Computed properties of Hf2NbVN2 (Pm)

This crystal was derived from Hf2TiVN2 (Pm; itself made from Ti2N by substitution) by replacing Ti by Nb.

Method
r2SCAN: meta-GGA DFT (our DFT code), gave the structure
PBEsol: plane-wave DFT (our DFT code), relaxed for itself

Computing times, on virtual CPUs of a shared AMD EPYC server
Method | k-points | One run
r2SCAN (our DFT code) | 8×13×8 | 2.6 min on 1 CPU
PBEsol (our DFT code) | 8×13×8 | 1.9 min on 1 CPU
rMS-RPBEl (VASP) | 8×13×8 | not given
revTPSS (VASP) | 8×13×8 | not given
HSE06 (our DFT code) | 7×11×7 | 88 s on 6 CPUs
PBEsol+DMFT (w2dynamics) | 12×8×6 | not given
One run is the wall time to compute the 6-atom cell from scratch, at fixed geometry with those k-points, plus any analysis of its bands, orbitals and charges, which differs between methods. DMFT's k-points and times are for primitive cells, which can have fewer atoms, and one run covers its bands and all the iterations of its loop.

The plasma energy is the unscreened one, from the bands' slopes on the Fermi surface, which was sampled on a fine grid of its own, and not on the k-mesh. It is not the plasmon's energy, which is shifted by transitions between bands. Among metals that have been measured, Drude fits to optical data mostly come within 10% of such values for simple and noble metals. They are up to about 40% lower for transition metals and their compounds, and lower still for strongly correlated ones. The mean over directions is a root mean square. Spin-orbit coupling can matter with Hf: in tests on metals with 5d elements, it lowered the plasma energy by 5% typically and 17% at most. The resistivity is only the part that phonons cause in a perfect, ordered crystal, by the Boltzmann equation with harmonic phonons and no thermal expansion. In tests, half of 74 compounds measured 1.1 to 2 times r2SCAN's value, or 1.2 to 2.1 times PBEsol's, in part from their defects. A quarter measured more, carbides often several times as much, and a few about a third less than was computed. Spin-orbit coupling is left out, and can matter with Hf: in tests with Ta, W, Re, Ir and Pt, leaving it out put the resistivity 4 to 36% low. The mean over directions is the inverse of the mean conductivity, and is near a polycrystal's value.

Properties
Property | r2SCAN | PBEsol
Formation energy (eV/atom) | −1.149 | −1.158
Volume per atom (Å³) | 13.54 | 13.27
Resistivity from phonons at 300 K (mean over directions), in μΩ cm | 47.6 | 46.1
Drude plasma energy (mean over directions), in eV | 2.54 | 2.67

It has no band gap in r2SCAN, and the states at the Fermi level are mainly V d and Hf d. It has none in HSE06 either. Dynamical mean-field theory (PBEsol+DMFT in w2dynamics; U = 3.1 eV and J = 0.48 eV on Nb d; U = 5.8 eV and J = 0.64 eV on V d; a static U of 6 eV on N p) describes the paramagnet at 600 K. Such results depend on U and J, and some true Mott insulators stay metals. The paramagnet is a Fermi liquid. It has a mass enhancement of 1.2 and no large unscreened d moment.

Stability
At 0 K, r2SCAN finds no imaginary vibration in a supercell of 96 atoms.

Structure
Monoclinic, Pm (No. 6), with a = 4.923 Å, b = 3.049 Å, c = 5.413 Å, β = 91.9°
N 1b (0.488, 1/2, 0.483), 1a (0.017, 0, 0.016)
Nb 1a (0.754, 0, 0.336)
V 1b (0.248, 1/2, 0.161)
Hf 1b (0.749, 1/2, 0.845), 1a (0.245, 0, 0.659)